Relaxed structures: WMoSSe3

One point defect at a time was put into WMoSSe3: S-on-Se antisite (site 3 of 3); Mo interstitial. The perfect cell has 24 atoms. Its lattice was held, and the atoms relaxed.

A neutral S-on-Se antisite (site 3 of 3) in WMoSSe3 (P3m1), 24-atom cell, relaxed in rev-vdW-DF2 (VASP):
{"group": "P3m1", "cell": {"a": 6.537, "c": 12.873}, "sites": [["Mo", "1b", "1/3", "2/3", 0.2558], ["Mo", "3d", 0.33, 0.165, 0.2557], ["S", "1a", 0, 0, 0.1364], ["S", "1a", 0, 0, 0.3763], ["S", "3d", 0.5002, 0.0004, 0.3737], ["Se", "1b", "1/3", "2/3", 0.6157], ["Se", "1b", "1/3", "2/3", 0.8796], ["Se", "3d", 0.3328, 0.1664, 0.8798], ["Se", "3d", 0.3335, 0.1668, 0.6156], ["Se", "3d", 0.5, 0, 0.1236], ["W", "1a", 0, 0, 0.7476], ["W", "3d", 0.5001, 0.0002, 0.7478]]}

A neutral Mo interstitial in WMoSSe3 (P3m1), 24-atom cell, relaxed in rev-vdW-DF2 (VASP):
{"group": "P3m1", "cell": {"a": 6.537, "c": 12.873}, "sites": [["Mo", "1b", "1/3", "2/3", 0.2566], ["Mo", "1b", "1/3", "2/3", 0.4829], ["Mo", "3d", 0.3189, 0.1595, 0.2544], ["S", "1a", 0, 0, 0.3767], ["S", "3d", 0.5031, 0.0062, 0.373], ["Se", "1a", 0, 0, 0.1168], ["Se", "1c", "2/3", "1/3", 0.6038], ["Se", "1c", "2/3", "1/3", 0.8794], ["Se", "3d", 0.0017, 0.5009, 0.1239], ["Se", "3d", 0.1616, 0.3232, 0.6094], ["Se", "3d", 0.1669, 0.3338, 0.8716], ["W", "1b", "1/3", "2/3", 0.7403], ["W", "3d", 0.3475, 0.1737, 0.7415]]}
